Relaxed structures: MgCd3S4

A uniaxial stress strained MgCd3S4 along [001]. Positive strain is tensile. The atoms and the rest of the lattice relaxed, so that the only stress is the imposed one.

MgCd3S4 (Amm2), -1.5% uniaxial strain along [001], relaxed in PBE (GPAW):
{"group": "Amm2", "cell": {"a": 4.174, "b": 8.339, "c": 11.528}, "sites": [["Cd", "2a", 0, 0, 0.9988], ["Cd", "4e", 0.5, 0.2481, 0.7501], ["Mg", "2a", 0, 0, 0.5012], ["S", "2b", 0.5, 0, 0.1249], ["S", "2b", 0.5, 0, 0.6186], ["S", "4d", 0, 0.2434, 0.3782]]}

MgCd3S4 (Amm2), -3% uniaxial strain along [001], relaxed in PBE (GPAW):
{"group": "Amm2", "cell": {"a": 4.2, "b": 8.39, "c": 11.352}, "sites": [["Cd", "2a", 0, 0, 0.9988], ["Cd", "4e", 0.5, 0.2481, 0.7501], ["Mg", "2a", 0, 0, 0.5012], ["S", "2b", 0.5, 0, 0.1248], ["S", "2b", 0.5, 0, 0.6184], ["S", "4d", 0, 0.2435, 0.3783]]}

MgCd3S4 (Amm2), -4.5% uniaxial strain along [001], relaxed in PBE (GPAW):
{"group": "Amm2", "cell": {"a": 4.226, "b": 8.443, "c": 11.177}, "sites": [["Cd", "2a", 0, 0, 0.9988], ["Cd", "4e", 0.5, 0.248, 0.7501], ["Mg", "2a", 0, 0, 0.5012], ["S", "2b", 0.5, 0, 0.1248], ["S", "2b", 0.5, 0, 0.6182], ["S", "4d", 0, 0.2435, 0.3784]]}

MgCd3S4 (Amm2), -4.5% uniaxial strain along [001], other dimensions held, relaxed in PBE (GPAW):
{"group": "Amm2", "cell": {"a": 4.148, "b": 8.287, "c": 11.177}, "sites": [["Cd", "2a", 0, 0, 0.9985], ["Cd", "4e", 0.5, 0.2477, 0.7501], ["Mg", "2a", 0, 0, 0.5015], ["S", "2b", 0.5, 0, 0.1248], ["S", "2b", 0.5, 0, 0.618], ["S", "4d", 0, 0.2429, 0.3785]]}
